Orthorhombic MoCS from first principles

The starting structure is that of MoP2 (Cmc2_1), with P replaced by equal parts of C and S in one ordered arrangement.

We optimised the atoms and lattice with plane-wave PBEsol in GPAW, keeping the symmetry. For comparison we relaxed it with the machine-learned potential PET-OMat-S.

Computing times, on virtual CPUs of a shared AMD EPYC server
Method | k-points | One run
PBEsol (GPAW) | 14×14×9 | 5.8 min on 2 CPUs
r2SCAN (VASP) | 14×14×9 | not given
r2SCAN-L (VASP) | 14×14×9 | not given
PET-OMat-S | n/a | under 1 s on 1 CPU
PBEsol+DMFT (w2dynamics) | 12×8×12 | not given
One run is the wall time to compute the 6-atom cell from scratch, at fixed geometry with those k-points, plus any analysis of its bands, orbitals and charges, which differs between methods. DMFT's k-points and times are for primitive cells, which can have fewer atoms, and one run covers its bands and all the iterations of its loop.

The formation energy's elemental references include diamond-cubic C and the S8 molecule. The density of states is a broadened average over interpolated bands, and can be 20% or more from the value at the Fermi level itself.

data_MoCS
_symmetry_space_group_name_H-M 'Cmc21'
_symmetry_Int_Tables_number 36
_cell_length_a 3.012
_cell_length_b 10.094
_cell_length_c 4.537
_cell_angle_alpha 90
_cell_angle_beta 90
_cell_angle_gamma 90
loop_
_atom_site_label
_atom_site_fract_x
_atom_site_fract_y
_atom_site_fract_z
C1 0 0.6979 0.1876
S1 0 0.4172 0.4047
Mo1 0 0.1068 0.4827

Property | Method and value
Formation energy (eV/atom) | PBEsol gives 0.203, PET-OMat-S gives 0.334
Volume per atom (Å³) | PBEsol gives 11.50, PET-OMat-S gives 11.84
Bulk modulus (GPa) | PET-OMat-S gives 217
Density of states at E_F (states/eV per atom) | PBEsol gives 0.20

It has no band gap in PBEsol, and the states at the Fermi level are mainly Mo d. Dynamical mean-field theory (PBEsol+DMFT in w2dynamics; U = 3.2 eV and J = 0.53 eV on Mo d; a static U of 3 eV on S p) describes the paramagnet at 600 K. Such results depend on U and J, and some true Mott insulators stay metals. The paramagnet is a Fermi liquid. It has a mass enhancement of 1.1 and no large unscreened d moment.

At 0 K, PET-OMat-S finds no imaginary vibration in a supercell of 48 atoms. In PBEsol it is unstable against its elements.